Relaxed structures: Pb2ZrTiO6

In Pb2ZrTiO6, one Pb atom in 8 (site 2 of 2) was replaced by In or Bi. All runs used one cell of 40 atoms, in which the atoms and the lattice relaxed.

Pb2ZrTiO6 (P4mm), relaxed in PBE (Quantum ESPRESSO):
{"group": "P4mm", "cell": {"a": 3.992, "c": 8.974}, "sites": [["O", "1b", 0.5, 0.5, 0.015], ["O", "1b", 0.5, 0.5, 0.488], ["O", "2c", 0, 0.5, 0.2479], ["O", "2c", 0, 0.5, 0.7685], ["Pb", "1a", 0, 0, 0.4158], ["Pb", "1a", 0, 0, 0.9435], ["Ti", "1b", 0.5, 0.5, 0.2102], ["Zr", "1b", 0.5, 0.5, 0.7043]]}

In substituting for Pb (site 2 of 2) in Pb2ZrTiO6 (P4mm), 1 in 8, spin-polarized, relaxed in PBE (Quantum ESPRESSO):
{"group": "I4mm", "cell": {"a": 7.951, "c": 18.143}, "sites": [["In", "2a", 0, 0, 0.3048], ["O", "8c", 0.2446, 0.2446, 0.756], ["O", "8c", 0.2483, 0.2483, 0.4908], ["O", "8d", 0, 0.2459, 0.3728], ["O", "8d", 0, 0.25, 0.6162], ["O", "8d", 0, 0.251, 0.1151], ["O", "8d", 0, 0.2522, 0.8765], ["Pb", "2a", 0, 0, 0.0296], ["Pb", "2a", 0, 0, 0.5297], ["Pb", "2a", 0, 0, 0.7905], ["Pb", "4b", 0, 0.5, 0.0292], ["Pb", "4b", 0, 0.5, 0.2912], ["Ti", "8c", 0.2488, 0.2488, 0.8945], ["Zr", "8c", 0.2495, 0.2495, 0.1493]]}

Bi substituting for Pb (site 2 of 2) in Pb2ZrTiO6 (P4mm), 1 in 8, spin-polarized, relaxed in PBE (Quantum ESPRESSO):
{"group": "I4mm", "cell": {"a": 8.035, "c": 17.666}, "sites": [["Bi", "2a", 0, 0, 0.3033], ["O", "8c", 0.2484, 0.2484, 0.2567], ["O", "8c", 0.2495, 0.2495, 0.4942], ["O", "8d", 0, 0.2414, 0.3729], ["O", "8d", 0, 0.2501, 0.1158], ["O", "8d", 0, 0.2503, 0.6169], ["O", "8d", 0, 0.2521, 0.8764], ["Pb", "2a", 0, 0, 0.0276], ["Pb", "2a", 0, 0, 0.5277], ["Pb", "2a", 0, 0, 0.7909], ["Pb", "4b", 0, 0.5, 0.0277], ["Pb", "4b", 0, 0.5, 0.2902], ["Ti", "8c", 0.2463, 0.2463, 0.8943], ["Zr", "8c", 0.2496, 0.2496, 0.1464]]}
